Crystal record: Sc2CrO5 (Cmc21)

The starting structure is that of Sc2TiO5 (Cmc21), with Ti replaced by Cr.

Method
VASP relaxed the atoms and the lattice in PBE+U, with PBE PAW potentials (O, Sc_sv, Cr_pv), a 520 eV cutoff, Gaussian smearing of 0.05 eV, U = 3.7 eV on Cr d and 6×6×2 k-points along the computed cell's own vectors. r2SCAN was run once at that geometry, with no U, from the same starting spins. Its potential for Cr has the 3p shell in the core. The spins are collinear and spin–orbit coupling is left out, so no moment has an orbital part. An atom's moment is the part within a sphere round it, so the atoms' moments needn't add up to the cell's. In a test, such moments on V to Ni lay typically 0.2 to 0.4 μB from measured ordered moments. In a test, a search of spin orders like the one below ended with antiparallel spins for three in four known antiferromagnets, and with parallel ones for seven in eight ferromagnets.

Computing times, on virtual CPUs of a shared server
Method | k-points | Work | Runs | Total CPU time
PBE+U (VASP) | 6×6×2 | 1 cell of 16 atoms, relaxed | 4 | 1.8 h
r2SCAN (VASP) | 6×6×2 | 1 cell of 16 atoms, fixed geometry | 1 | 62 min
A total includes any relaxation, mostly from another method's geometry, and further runs for band edges, spin states, other properties or references, whose cells and meshes can differ.

The PBE+U formation energy is against the pure elements, each relaxed by the same method but with no U on Cr. It includes the fitted corrections of Wang et al. (2021) that the Materials Project uses: −0.687 eV for each O and −1.999 eV for each Cr. In a test on known compounds, such values lay typically 0.05 eV per atom from measured enthalpies, and over 0.18 in one case of ten. It doesn't show whether the crystal is stable against other compounds.

Structure
The crystal is orthorhombic (Cmc21). Its 16-atom cell in extended XYZ format, in Å:
16
Lattice="1.9171 -5.0808 0 1.9171 5.0808 0 0 0 10.3269" pbc="T T T"
O 1.917 -0.539 9.195
O 1.917 -3.202 5.882
O 1.917 -2.312 2.493
O 1.917 -3.026 9.678
O 1.917 -0.331 6.394
O 1.917 2.312 7.656
O 1.917 3.202 0.718
O 1.917 0.539 4.032
O 1.917 0.331 1.231
O 1.917 3.026 4.514
Sc 1.917 -1.389 4.495
Sc 1.917 -1.952 7.741
Sc 1.917 1.952 2.578
Sc 1.917 1.389 9.659
Cr 1.917 -1.37 0.592
Cr 1.917 1.37 5.756

Spin moments in μB, in the same order of atoms:
PBE+U: −0.01 −0.06 −0.01 −0.02 −0.09 −0.01 −0.06 −0.01 −0.09 −0.02 0.01 0.01 0.01 0.01 2.14 2.14
r2SCAN: 0.02 −0.08 0.00 −0.01 −0.09 0.00 −0.08 0.02 −0.09 −0.01 0.01 0.02 0.02 0.01 2.11 2.11

Results
Net spin moment of the 16-atom cell: PBE+U gives 4.00 μB, r2SCAN gives 3.99 μB
Formation energy: PBE+U gives −3.195 eV/atom
Volume: PBE+U gives 12.57 Å³ per atom

In PBE+U the state given has parallel spins, and a gap at the computed k-points. Its spins started with sizes of 4 μB on Cr. The crystal was first relaxed from a start with parallel spins, and one other pattern of signs was then tried at that geometry. The first state is the one given. The other had antiparallel spins that cancel, and lay 2 meV per atom of Cr above it. So small a difference leaves the true order open. The relaxation kept the symmetry of the atoms and their starting spins. Any distortions of under 0.02 Å were then averaged out.